Relaxed structures: Be2HgZn3Te6

One point defect at a time was put into Be2HgZn3Te6: Zn vacancy (site 3 of 3); Te vacancy (site 1 of 6). The perfect cell has 36 atoms. Its lattice was held, and the atoms relaxed.

A neutral Zn vacancy (site 3 of 3) in Be2HgZn3Te6 (Cm), 36-atom cell, relaxed in r2SCAN:
35
Lattice="-2.7785 0 9.7591 7.9699 -6.3575 0.0224 7.9699 6.3575 0.0224" pbc="T T T"
Zn 4.192 0.093 0.573
Zn 12.162 2.027 0.595
Be 8.554 -4.184 1.137
Be 8.554 -0.055 1.137
Be 8.578 4.238 1.157
Te 9.793 -2.119 1.678
Te 1.791 0.029 1.738
Te 9.761 2.09 1.761
Te 6.36 4.238 2.142
Te 6.314 -4.256 2.209
Te 6.314 0.018 2.209
Zn 6.15 2.192 3.744
Zn 6.111 -2.119 3.762
Zn 14.12 -0.073 3.767
Zn 10.137 -2.119 4.267
Zn 2.23 0.025 4.347
Zn 10.2 2.094 4.369
Te 3.679 -2.119 4.841
Te 3.701 2.153 4.83
Te 11.671 -0.034 4.852
Te 7.907 -2.119 5.745
Te -0.036 0.004 5.742
Te 7.934 2.115 5.765
Be 7.785 -4.235 7.145
Be 7.785 -0.003 7.145
Be 7.771 4.238 7.128
Hg 4.041 -2.119 7.61
Hg 3.905 2.126 7.631
Hg 11.875 -0.007 7.653
Te 5.649 -4.273 8.423
Te 5.649 0.035 8.423
Te 5.669 4.238 8.42
Te 1.543 -2.119 8.825
Te 9.461 -0.174 8.903
Te 1.492 2.294 8.88

A neutral Zn vacancy (site 3 of 3) in Be2HgZn3Te6 (Cm), 36-atom cell, relaxed in PBEsol:
35
Lattice="-2.7534 0 9.6733 7.8953 -6.302 0.0214 7.8953 6.302 0.0214" pbc="T T T"
Zn 4.152 0.103 0.564
Zn 12.047 1.998 0.585
Be 8.478 -4.151 1.122
Be 8.478 -0.05 1.122
Be 8.496 4.201 1.138
Te 9.725 -2.101 1.64
Te 1.765 0.028 1.72
Te 9.66 2.073 1.741
Te 6.271 4.201 2.087
Te 6.261 -4.222 2.185
Te 6.261 0.02 2.185
Zn 6.058 -2.101 3.726
Zn 13.998 -0.079 3.73
Zn 6.103 2.18 3.709
Zn 10.036 -2.101 4.222
Zn 2.205 0.028 4.311
Zn 10.101 2.073 4.332
Te 3.645 -2.101 4.795
Te 11.565 -0.036 4.809
Te 3.67 2.137 4.788
Te 7.833 -2.101 5.701
Te -0.037 0.007 5.703
Te 7.859 2.094 5.725
Be 7.715 -4.194 7.084
Be 7.715 -0.007 7.084
Be 7.702 4.201 7.059
Hg 4.007 -2.101 7.543
Hg 11.752 -0.014 7.588
Hg 3.857 2.115 7.567
Te 5.595 -4.244 8.348
Te 5.595 0.042 8.348
Te 5.618 4.201 8.345
Te 1.527 -2.101 8.75
Te 1.467 2.325 8.832
Te 9.363 -0.224 8.854

A neutral Te vacancy (site 1 of 6) in Be2HgZn3Te6 (Cm), 36-atom cell, relaxed in r2SCAN:
35
Lattice="-2.7785 0 9.7591 7.9699 -6.3575 0.0224 7.9699 6.3575 0.0224" pbc="T T T"
Zn 11.595 -2.119 0.247
Zn 4.27 0.014 0.706
Zn 12.24 2.106 0.729
Be 9.125 4.238 0.922
Be 8.442 -4.277 1.11
Be 8.442 0.039 1.11
Te 9.562 -2.119 1.81
Te 1.8 0.019 1.789
Te 9.77 2.1 1.811
Te 6.326 -4.467 2.339
Te 6.326 0.229 2.339
Zn 6.118 -2.119 3.702
Zn 6.175 2.987 3.75
Zn 6.175 5.49 3.75
Zn 2.213 0 4.422
Zn 10.183 2.12 4.444
Zn 10.127 -2.119 4.462
Te 3.699 -2.119 4.837
Te 11.67 -0.042 4.783
Te 3.7 2.161 4.761
Te 7.849 -2.119 5.775
Te -0.054 -0.046 5.762
Te 7.916 2.165 5.784
Be 7.714 -4.277 7.12
Be 7.714 0.039 7.12
Be 7.845 4.238 7.186
Hg 12.012 -0.015 7.519
Hg 4.042 2.134 7.497
Hg 4.055 -2.119 7.596
Te 5.63 -4.271 8.433
Te 5.63 0.033 8.433
Te 5.685 4.238 8.414
Te 9.509 0.041 8.811
Te 1.539 2.078 8.789
Te 1.592 -2.119 8.907

A neutral Te vacancy (site 1 of 6) in Be2HgZn3Te6 (Cm), 36-atom cell, relaxed in PBEsol:
35
Lattice="-2.7534 0 9.6733 7.8953 -6.302 0.0214 7.8953 6.302 0.0214" pbc="T T T"
Zn 11.474 -2.101 0.232
Zn 4.222 0.019 0.711
Zn 12.117 2.082 0.732
Be 9.013 4.201 0.934
Be 8.367 -4.242 1.105
Be 8.367 0.041 1.105
Te 9.453 -2.101 1.8
Te 1.773 0.03 1.784
Te 9.668 2.071 1.805
Te 6.267 -4.447 2.335
Te 6.267 0.245 2.335
Zn 6.062 -2.101 3.678
Zn 6.149 2.946 3.668
Zn 6.149 5.457 3.668
Zn 10.038 -2.101 4.424
Zn 2.194 0.011 4.396
Zn 10.089 2.09 4.417
Te 11.587 -0.045 4.725
Te 3.691 2.146 4.703
Te 3.662 -2.101 4.798
Te 7.776 -2.101 5.732
Te -0.065 -0.048 5.711
Te 7.83 2.149 5.732
Be 7.635 -4.24 7.047
Be 7.635 0.038 7.047
Be 7.771 4.201 7.121
Hg 11.901 -0.021 7.447
Hg 4.006 2.122 7.426
Hg 4.013 -2.101 7.539
Te 5.633 4.201 8.339
Te 5.578 -4.235 8.361
Te 5.578 0.034 8.361
Te 9.416 0.052 8.719
Te 1.521 2.049 8.697
Te 1.569 -2.101 8.84
